Relaxed structures: SrTiO3

Biaxial strain was applied to SrTiO3 in the (110) plane. Positive strain is tensile. The atoms and the rest of the lattice relaxed, so that the only stress is the imposed one.

SrTiO3 (Pm-3m), -1% biaxial strain in the (110) plane, relaxed in PBE (VASP):
{"group": "Cmmm", "cell": {"a": 5.518, "b": 5.608, "c": 3.902}, "sites": [["O", "2d", 0, 0, 0.5], ["O", "4e", 0.25, 0.25, 0], ["Sr", "2c", 0, 0.5, 0.5], ["Ti", "2a", 0, 0, 0]]}

SrTiO3 (Pm-3m), +1% biaxial strain in the (110) plane, relaxed in PBE (VASP):
{"group": "Cmmm", "cell": {"a": 5.54, "b": 5.629, "c": 3.981}, "sites": [["O", "2d", 0, 0, 0.5], ["O", "4e", 0.25, 0.25, 0], ["Sr", "2c", 0, 0.5, 0.5], ["Ti", "2a", 0, 0, 0]]}

SrTiO3 (Pm-3m), +2% biaxial strain in the (110) plane, relaxed in PBE (VASP):
{"group": "Cmmm", "cell": {"a": 5.507, "b": 5.685, "c": 4.02}, "sites": [["O", "2d", 0, 0, 0.5], ["O", "4e", 0.25, 0.25, 0], ["Sr", "2c", 0, 0.5, 0.5], ["Ti", "2a", 0, 0, 0]]}

SrTiO3 (Pm-3m), +2% biaxial strain in the (110) plane, other dimensions held, relaxed in PBE (VASP):
{"group": "Cmmm", "cell": {"a": 5.574, "b": 5.685, "c": 4.02}, "sites": [["O", "2d", 0, 0, 0.5], ["O", "4e", 0.25, 0.25, 0], ["Sr", "2c", 0, 0.5, 0.5], ["Ti", "2a", 0, 0, 0]]}
